Crystal record: Na2TlBiI3Br3 (P1)

This crystal was built from Na2TlBiI6 (R3) by replacing 50% of the I by Br in an ordered pattern.

r2SCAN: meta-GGA DFT (our DFT code), gave the structure
HSE06: hybrid DFT (VASP), at the r2SCAN geometry
PBEsol: plane-wave DFT (our DFT code), relaxed for itself

Computing times, on virtual CPUs of a shared AMD EPYC server
Method | k-points | One run
r2SCAN (our DFT code) | 4×4×4 | 3.2 min on 1 CPU
PBEsol (our DFT code) | 4×4×4 | 1.8 min on 1 CPU
HSE06 (VASP) | 2×2×2 | not given
DD-r2SCANH (our DFT code) | 2×2×2 | 89 s on 1 CPU
One run is the wall time to compute the 10-atom cell from scratch, at fixed geometry with those k-points, plus any analysis of its bands, orbitals and charges, which differs between methods. One run of DD-r2SCANH (our DFT code) leaves out the run for its permittivity.

Spin-orbit coupling is left out of the properties listed below, though the crystal holds Bi, I and Tl. The formation energy's elemental references include the Br2 molecule and the I2 molecule.

Band gap (eV): r2SCAN gives 2.75, HSE06 gives 3.11, PBEsol gives 2.24
Formation energy (eV/atom): r2SCAN gives −1.206, PBEsol gives −1.077
Volume per atom (Å³): r2SCAN gives 38.33, PBEsol gives 37.05
Mean static permittivity: r2SCAN gives 13.0, PBEsol gives 13.2

In r2SCAN the gap is indirect; the valence edge is mainly I p and Br p. The hybrid DD-r2SCANH in our DFT code disagrees on the band gap, giving 3.90 eV. r2SCAN+D4 in our DFT code has no result, as its dispersion term jumps near this geometry. TM in the program VASP has no result, as its relaxation didn't settle in 14 steps.

At 0 K, r2SCAN finds no imaginary vibration at the zone centre. Its r2SCAN energy of mixing from Na2TlBiI6 and Na2TlBiBr6 in the R3 structure is +13 meV/atom.

Triclinic, P1 (No. 1), with a = 7.738 Å, b = 7.830 Å, c = 8.493 Å, α = 91.4°, β = 116.5°, γ = 118.9°
Na (0.997, 0.974, 0.984), (0.040, 0.542, 0.566)
I (0.166, 0.240, 0.746), (0.869, 0.731, 0.245), (0.112, 0.362, 0.241)
Br (0.806, 0.569, 0.748), (0.520, 0.927, 0.768), (0.508, 0.139, 0.214)
Tl (0.604, 0.835, 0.432)
Bi (0.659, 0.321, 0.976)